Relaxed structures: AgNO2

One point defect at a time was put into AgNO2: N vacancy; O vacancy; Ag vacancy. The perfect cell has 32 atoms. Its lattice was held, and the atoms relaxed.

AgNO2 (Imm2), relaxed in r2SCAN+D3(BJ) (VASP):
{"group": "Imm2", "cell": {"a": 3.191, "b": 6.324, "c": 5.123}, "sites": [["Ag", "2a", 0, 0, 0.9534], ["N", "2a", 0, 0, 0.3932], ["O", "4d", 0, 0.1676, 0.5267]]}

A neutral N vacancy in AgNO2 (Imm2), 32-atom cell, spin-polarized, relaxed in r2SCAN+D3(BJ) (VASP):
31
Lattice="-6.3828 0 5.1233 -6.3828 0 -5.1233 0 -6.3239 -5.1233" pbc="T T T"
O -6.379 -5.697 -7.36
N -8.003 -3.215 -5.665
N -4.761 -3.214 -5.664
Ag -9.742 -6.317 -5.379
Ag -3.025 -6.317 -5.379
Ag -6.38 -6.248 -5.232
O -8.023 -4.281 -4.993
O -4.741 -4.28 -4.99
O -7.921 -2.162 -4.971
O -4.844 -2.161 -4.972
O -6.379 -0.409 -3.078
Ag -11.251 -3.321 -2.778
Ag -1.52 -3.318 -2.779
Ag -7.901 -3.117 -2.796
Ag -4.869 -3.114 -2.794
O -9.576 -1.099 -2.458
O -3.191 -1.099 -2.457
O -9.547 -5.302 -2.436
O -3.217 -5.302 -2.436
O -6.383 -5.337 -2.313
N -7.941 -3.076 -0.556
N -4.822 -3.078 -0.554
Ag -6.384 -6.275 -0.149
O -7.952 -1.994 0.072
O -4.812 -1.996 0.075
O -7.921 -4.117 0.176
O -4.843 -4.119 0.176
N -9.611 -0.035 1.997
N -3.154 -0.034 1.997
N -6.383 -0.061 2.097
O -6.383 -1.134 2.742

A neutral N vacancy in AgNO2 (Imm2), 32-atom cell, spin-polarized, relaxed in rev-vdW-DF2 (VASP):
31
Lattice="-6.4957 0 5.0743 -6.4957 0 -5.0743 0 -6.5146 -5.0743" pbc="T T T"
O -6.496 -5.82 -7.293
N -8.131 -3.276 -5.616
N -4.86 -3.276 -5.616
Ag -9.92 -6.434 -5.297
Ag -3.07 -6.434 -5.298
Ag -6.495 -6.374 -5.186
O -8.058 -2.195 -4.98
O -4.933 -2.195 -4.98
O -8.146 -4.328 -4.885
O -4.844 -4.328 -4.886
O -6.496 -0.354 -3.071
Ag -8.055 -3.344 -2.754
Ag -4.933 -3.345 -2.754
Ag -11.435 -3.496 -2.722
Ag -1.557 -3.497 -2.722
O -9.738 -1.204 -2.488
O -3.253 -1.202 -2.488
O -9.721 -5.582 -2.358
O -3.27 -5.584 -2.357
O -6.495 -5.591 -2.254
N -8.079 -3.106 -0.565
N -4.912 -3.106 -0.565
Ag -6.495 -6.387 -0.131
O -8.084 -1.998 0.008
O -4.907 -1.998 0.007
O -8.074 -4.138 0.211
O -4.918 -4.137 0.211
N -9.792 -0.113 1.974
N -3.199 -0.114 1.974
N -6.496 -0.114 2.06
O -6.496 -1.211 2.653

A neutral O vacancy in AgNO2 (Imm2), 32-atom cell, spin-polarized, relaxed in r2SCAN+D3(BJ) (VASP):
31
Lattice="-6.3828 0 5.1233 -6.3828 0 -5.1233 0 -6.3239 -5.1233" pbc="T T T"
N -6.383 -5.858 -8.278
N -7.945 -3.297 -5.707
N -4.821 -3.297 -5.707
O -7.952 -4.37 -5.047
O -4.814 -4.37 -5.047
O -7.929 -2.247 -5.001
O -4.836 -2.247 -5.001
N -6.383 -6.313 -2.985
Ag -11.291 -3.417 -2.808
Ag -1.474 -3.417 -2.808
Ag -7.949 -3.138 -2.822
Ag -4.816 -3.138 -2.822
O -9.585 -1.129 -2.48
O -3.181 -1.129 -2.48
O -9.519 -5.332 -2.436
O -3.247 -5.332 -2.436
O -6.383 -5.233 -2.342
O -6.383 -0.447 -2.295
N -7.979 -3.053 -0.575
N -4.786 -3.053 -0.575
Ag -9.783 -0.008 -0.264
Ag -2.983 -0.008 -0.264
Ag -6.383 -0.035 -0.101
O -7.959 -4.107 0.135
O -4.807 -4.107 0.135
O -7.985 -1.985 0.076
O -4.781 -1.985 0.076
N -9.6 -0.061 1.985
N -3.166 -0.061 1.985
O -6.383 -1.028 2.856
Ag -6.383 -0.045 5.006

A neutral O vacancy in AgNO2 (Imm2), 32-atom cell, spin-polarized, relaxed in rev-vdW-DF2 (VASP):
31
Lattice="-6.4957 0 5.0743 -6.4957 0 -5.0743 0 -6.5146 -5.0743" pbc="T T T"
N -6.496 -6.005 -8.231
N -8.078 -3.461 -5.671
N -4.913 -3.461 -5.671
Ag -10.004 -6.48 -5.311
Ag -2.987 -6.48 -5.311
O -8.097 -4.536 -5.001
O -4.895 -4.536 -5.001
O -8.07 -2.396 -4.974
O -4.921 -2.396 -4.974
N -6.496 -6.436 -2.95
Ag -11.502 -3.6 -2.771
Ag -1.489 -3.6 -2.771
Ag -8.112 -3.238 -2.795
Ag -4.88 -3.238 -2.795
O -9.748 -1.178 -2.474
O -3.243 -1.178 -2.474
O -9.655 -5.561 -2.382
O -3.336 -5.561 -2.382
O -6.496 -5.339 -2.33
O -6.496 -0.381 -2.274
N -8.111 -3.084 -0.58
N -4.881 -3.084 -0.58
Ag -6.496 -0.029 -0.083
O -8.092 -4.144 0.146
O -4.899 -4.144 0.146
O -8.114 -2.003 0.051
O -4.878 -2.003 0.051
N -9.773 -0.095 1.967
N -3.218 -0.095 1.967
O -6.496 -0.959 2.863
Ag -6.496 -0.084 4.97

A neutral Ag vacancy in AgNO2 (Imm2), 32-atom cell, relaxed in r2SCAN+D3(BJ) (VASP):
31
Lattice="-6.3828 0 5.1233 -6.3828 0 -5.1233 0 -6.3239 -5.1233" pbc="T T T"
O -6.39 -5.383 -7.504
N -8.023 -3.125 -5.673
N -4.754 -3.124 -5.673
Ag -9.524 -6.177 -5.347
Ag -3.256 -6.177 -5.346
O -8.014 -2.033 -5.071
O -4.762 -2.032 -5.072
O -8.002 -4.157 -4.939
O -4.777 -4.155 -4.94
N -6.391 -0.083 -3.111
Ag -11.221 -3.298 -2.77
Ag -7.94 -3.323 -2.786
Ag -4.841 -3.323 -2.787
Ag -1.556 -3.298 -2.77
O -6.39 -1.198 -2.557
O -9.588 -1.186 -2.546
O -3.191 -1.188 -2.546
O -9.576 -5.392 -2.372
O -3.206 -5.39 -2.373
O -6.391 -5.376 -2.244
N -8.004 -3.006 -0.562
N -4.773 -3.008 -0.562
Ag -6.391 -6.143 -0.146
O -7.971 -1.909 -0.004
O -4.806 -1.911 -0.003
O -8.002 -4.03 0.215
O -4.775 -4.032 0.215
N -9.587 -0.094 1.992
N -3.193 -0.092 1.991
N -6.391 -0.078 2.091
O -6.39 -1.152 2.724

A neutral Ag vacancy in AgNO2 (Imm2), 32-atom cell, relaxed in rev-vdW-DF2 (VASP):
31
Lattice="-6.4957 0 5.0743 -6.4957 0 -5.0743 0 -6.5146 -5.0743" pbc="T T T"
O -6.502 -5.572 -7.407
N -8.163 -3.227 -5.619
N -4.844 -3.224 -5.617
Ag -9.747 -6.334 -5.273
Ag -3.258 -6.335 -5.274
O -8.157 -2.126 -5.034
O -4.847 -2.123 -5.032
O -8.14 -4.265 -4.871
O -4.863 -4.261 -4.869
N -6.503 -0.071 -3.087
Ag -8.08 -3.474 -2.741
Ag -4.917 -3.475 -2.74
Ag -11.424 -3.431 -2.72
Ag -1.59 -3.434 -2.72
O -9.771 -1.236 -2.552
O -6.503 -1.208 -2.577
O -3.232 -1.224 -2.548
O -9.743 -5.604 -2.323
O -3.264 -5.616 -2.323
O -6.503 -5.57 -2.222
N -8.127 -3.058 -0.576
N -4.878 -3.057 -0.577
Ag -6.504 -6.271 -0.138
O -8.092 -1.94 -0.061
O -4.912 -1.939 -0.063
O -8.134 -4.075 0.236
O -4.876 -4.073 0.235
N -9.759 -0.115 1.968
N -3.246 -0.126 1.967
N -6.501 -0.098 2.058
O -6.501 -1.171 2.695
